Relaxed structures: Ru2Si3

In Ru2Si3, every Ru atom was replaced by Fe or Os. Each began in the structure of Ru2Si3, and the atoms and the lattice relaxed within its symmetry.

Os2Si3 (P-4c2), unstable to distortion according to a learned potential, relaxed in PBEsol (VASP):
{"group": "P-4c2", "cell": {"a": 5.611, "c": 8.88}, "sites": [["Os", "2b", 0.5, 0.5, 0.25], ["Os", "2c", 0, 0, 0], ["Os", "4i", 0, 0.5, 0.3714], ["Si", "4f", 0.1684, 0.1684, 0.75], ["Si", "8j", 0.206, 0.3561, 0.0907]]}

Fe2Si3 (P-4c2), held on the lattice of Ru2Si3, relaxed in PBEsol (VASP):
{"group": "P-4c2", "cell": {"a": 5.55, "c": 8.845}, "sites": [["Fe", "2b", 0.5, 0.5, 0.25], ["Fe", "2c", 0, 0, 0], ["Fe", "4i", 0, 0.5, 0.3753], ["Si", "4f", 0.1787, 0.1787, 0.75], ["Si", "8j", 0.2152, 0.3449, 0.0878]]}
